Relaxed structures: TbTl3

Films of TbTl3 with (111) faces were cut to different thicknesses. Each has the bulk's composition, and bare surfaces. The in-plane lattice was held at the bulk's, and all atoms relaxed.

TbTl3 (Pm-3m), spin-polarized, not the ground state, relaxed in LDA+U (VASP):
{"group": "Pm-3m", "cell": {"a": 4.619}, "sites": [["Tb", "1a", 0, 0, 0], ["Tl", "3c", 0, 0.5, 0.5]]}

TbTl3 (Pm-3m), spin-polarized, not the ground state, relaxed in r2SCAN (VASP):
{"group": "Pm-3m", "cell": {"a": 4.739}, "sites": [["Tb", "1a", 0, 0, 0], ["Tl", "3c", 0, 0.5, 0.5]]}

The (111) surface of TbTl3 (Pm-3m), 5.4 Å film, spin-polarized, not the ground state, relaxed in PBEsol (our DFT code):
8
Lattice="6.6233 0 0 -3.3116 5.7359 0 0 0 15.7039" pbc="T T F"
Tl 0 1.798 6.384
Tl -1.755 4.837 6.384
Tl 1.755 4.837 6.384
Tb 3.312 1.912 6.922
Tb 0 3.824 8.782
Tl 1.557 0.899 9.32
Tl 5.066 0.899 9.32
Tl 3.312 3.938 9.32

The (111) surface of TbTl3 (Pm-3m), 5.4 Å film, spin-polarized, not the ground state, relaxed in LDA+U (VASP):
8
Lattice="6.5307 0 0 -3.2654 5.6558 0 0 0 15.7039" pbc="T T F"
Tl 0 1.771 6.368
Tl -1.731 4.77 6.368
Tl 1.731 4.77 6.368
Tb 3.265 1.885 6.986
Tb 0 3.771 8.718
Tl 1.534 0.886 9.336
Tl 4.997 0.886 9.336
Tl 3.265 3.884 9.336

The (111) surface of TbTl3 (Pm-3m), 5.4 Å film, spin-polarized, not the ground state, relaxed in r2SCAN (our DFT code):
8
Lattice="6.7006 0 0 -3.3503 5.8029 0 0 0 15.7039" pbc="T T F"
Tl 0 1.81 6.355
Tl -1.782 4.898 6.355
Tl 1.782 4.898 6.355
Tb 3.35 1.934 6.915
Tb 0 3.869 8.789
Tl 1.568 0.905 9.349
Tl 5.133 0.905 9.349
Tl 3.35 3.992 9.349
